Relaxed structures: Ta4N5

The outermost plane of N on both faces of a (100) film of Ta4N5 was replaced by C or O. The film has 36 atoms in its cell. They relaxed, at the in-plane lattice that an earlier step gave it.

A (100) film of Ta4N5, about 14 Å thick, relaxed in PBEsol:
36
Lattice="4.2591 0 0 0 6.8209 0 0 0 26.1701" pbc="T T F"
N 2.13 0.621 6.52
Ta 0 0.563 6.776
N 0 5.438 7.224
Ta 2.13 5.445 7.431
N 2.13 3.464 7.925
N 0 1.329 8.574
Ta 2.13 1.655 8.575
N 2.13 6.234 9.332
Ta 0 6.056 9.401
Ta 2.13 4.13 9.953
N 0 4.056 10.097
Ta 0 1.948 10.627
N 2.13 2.057 10.709
N 0 0.011 11.394
N 2.13 4.766 12.02
Ta 0 4.913 12.107
N 0 2.757 12.643
Ta 2.13 2.704 12.812
Ta 0 0.706 13.358
N 2.13 0.653 13.527
Ta 2.13 5.319 14.063
N 0 5.465 14.15
N 2.13 3.399 14.776
N 0 1.354 15.461
Ta 2.13 1.462 15.543
N 2.13 6.175 16.073
Ta 0 6.102 16.217
N 0 3.997 16.838
Ta 2.13 4.176 16.769
Ta 0 1.756 17.595
N 2.13 2.082 17.596
N 0 6.767 18.245
Ta 0 4.786 18.739
N 2.13 4.793 18.946
Ta 2.13 2.847 19.394
N 0 2.789 19.65

A (100) film of Ta4N5, about 14 Å thick, relaxed in r2SCAN:
36
Lattice="4.2591 0 0 0 6.8209 0 0 0 26.1701" pbc="T T F"
N 2.13 0.636 6.493
Ta 0 0.621 6.732
N 0 5.526 7.093
Ta 2.13 5.352 7.393
N 2.13 3.432 7.812
N 0 1.352 8.546
Ta 2.13 1.651 8.566
N 2.13 6.245 9.289
Ta 0 6.074 9.356
Ta 2.13 4.119 9.844
N 0 4.067 10.079
Ta 0 1.945 10.609
N 2.13 2.088 10.727
N 0 6.816 11.366
N 2.13 4.723 11.998
Ta 0 4.908 12.105
N 0 2.76 12.629
Ta 2.13 2.711 12.864
Ta 0 0.7 13.306
N 2.13 0.651 13.542
Ta 2.13 5.324 14.065
N 0 5.509 14.172
N 2.13 3.415 14.804
N 0 1.323 15.443
Ta 2.13 1.465 15.561
N 2.13 6.164 16.091
Ta 0 6.112 16.326
Ta 2.13 4.157 16.814
N 0 3.987 16.881
Ta 0 1.759 17.604
N 2.13 2.059 17.624
N 0 6.799 18.358
Ta 0 4.879 18.777
N 2.13 4.705 19.077
Ta 2.13 2.789 19.438
N 0 2.774 19.677

A (100) film of Ta4N5, about 14 Å thick, with C for the outermost N, relaxed in PBEsol:
36
Lattice="4.2591 0 0 0 6.8209 0 0 0 26.1317" pbc="T T F"
C 2.13 0.612 6.453
Ta 0 0.539 6.738
N 0 5.431 7.241
Ta 2.13 5.441 7.408
N 2.13 3.472 7.948
N 0 1.326 8.544
Ta 2.13 1.652 8.515
N 2.13 6.209 9.301
Ta 0 6.051 9.38
Ta 2.13 4.131 9.991
N 0 4.049 10.089
Ta 0 1.924 10.597
N 2.13 2.03 10.663
N 0 0.017 11.385
N 2.13 4.793 12.013
Ta 0 4.926 12.087
N 0 2.746 12.612
Ta 2.13 2.697 12.752
Ta 0 0.714 13.38
N 2.13 0.665 13.52
Ta 2.13 5.306 14.044
N 0 5.439 14.119
N 2.13 3.394 14.746
N 0 1.38 15.469
Ta 2.13 1.487 15.535
N 2.13 6.182 16.043
Ta 0 6.101 16.141
N 0 4.023 16.831
Ta 2.13 4.181 16.752
Ta 0 1.758 17.617
N 2.13 2.084 17.588
N 0 6.76 18.183
Ta 0 4.791 18.723
N 2.13 4.801 18.891
Ta 2.13 2.872 19.394
C 0 2.798 19.679

A (100) film of Ta4N5, about 14 Å thick, with C for the outermost N, relaxed in r2SCAN:
36
Lattice="4.2591 0 0 0 6.8209 0 0 0 26.1317" pbc="T T F"
C 2.13 0.648 6.387
Ta 0 0.578 6.68
N 0 5.465 7.194
Ta 2.13 5.474 7.349
N 2.13 3.502 7.911
N 0 1.344 8.502
Ta 2.13 1.692 8.463
N 2.13 6.234 9.246
Ta 0 6.061 9.344
Ta 2.13 4.16 9.953
N 0 4.066 10.081
Ta 0 1.923 10.565
N 2.13 2.062 10.642
N 0 0.027 11.366
N 2.13 4.782 12.002
Ta 0 4.948 12.081
N 0 2.746 12.585
Ta 2.13 2.697 12.767
Ta 0 0.714 13.365
N 2.13 0.665 13.547
Ta 2.13 5.283 14.051
N 0 5.449 14.13
N 2.13 3.384 14.766
N 0 1.349 15.489
Ta 2.13 1.488 15.567
N 2.13 6.165 16.051
Ta 0 6.071 16.179
Ta 2.13 4.17 16.787
N 0 3.998 16.886
N 2.13 2.067 17.63
Ta 0 1.718 17.668
N 0 6.729 18.221
Ta 0 4.758 18.782
N 2.13 4.767 18.938
Ta 2.13 2.832 19.452
C 0 2.762 19.745

A (100) film of Ta4N5, about 14 Å thick, with O for the outermost N, relaxed in PBEsol:
36
Lattice="4.2591 0 0 0 6.8209 0 0 0 26.1317" pbc="T T F"
O 2.13 0.541 6.607
Ta 0 0.504 6.844
N 0 5.363 6.966
Ta 2.13 5.16 7.394
N 2.13 3.313 7.893
N 0 1.438 8.593
Ta 2.13 1.495 8.69
Ta 0 6.094 9.285
N 2.13 6.156 9.277
Ta 2.13 4.084 9.884
N 0 4.062 10.079
Ta 0 1.921 10.616
N 2.13 2.04 10.738
N 0 6.804 11.346
N 2.13 4.744 11.983
Ta 0 4.894 12.098
N 0 2.752 12.628
Ta 2.13 2.711 12.8
Ta 0 0.7 13.331
N 2.13 0.658 13.503
Ta 2.13 5.337 14.034
N 0 5.487 14.148
N 2.13 3.428 14.785
N 0 1.37 15.393
Ta 2.13 1.489 15.516
N 2.13 6.169 16.053
Ta 0 6.147 16.247
Ta 2.13 4.137 16.847
N 0 4.076 16.855
Ta 0 1.915 17.442
N 2.13 1.972 17.538
N 0 0.097 18.239
Ta 0 5.071 18.738
N 2.13 4.869 19.166
Ta 2.13 2.906 19.288
O 0 2.87 19.525

A (100) film of Ta4N5, about 14 Å thick, with O for the outermost N, relaxed in r2SCAN:
36
Lattice="4.2591 0 0 0 6.8209 0 0 0 26.1317" pbc="T T F"
O 2.13 0.544 6.574
Ta 0 0.5 6.798
N 0 5.35 6.859
Ta 2.13 5.145 7.314
N 2.13 3.299 7.821
N 0 1.431 8.571
Ta 2.13 1.525 8.653
Ta 0 6.088 9.196
N 2.13 6.181 9.206
Ta 2.13 4.107 9.801
N 0 4.068 10.057
Ta 0 1.912 10.601
N 2.13 2.097 10.718
N 0 6.805 11.294
N 2.13 4.735 11.955
Ta 0 4.903 12.095
N 0 2.749 12.612
Ta 2.13 2.737 12.841
Ta 0 0.673 13.291
N 2.13 0.661 13.519
Ta 2.13 5.328 14.036
N 0 5.497 14.177
N 2.13 3.427 14.837
N 0 1.313 15.414
Ta 2.13 1.499 15.531
N 2.13 6.164 16.075
Ta 0 6.124 16.331
N 0 4.05 16.926
Ta 2.13 4.143 16.935
Ta 0 1.886 17.479
N 2.13 1.979 17.561
N 0 0.112 18.31
Ta 0 5.086 18.818
Ta 2.13 2.91 19.333
N 2.13 4.881 19.273
O 0 2.866 19.558
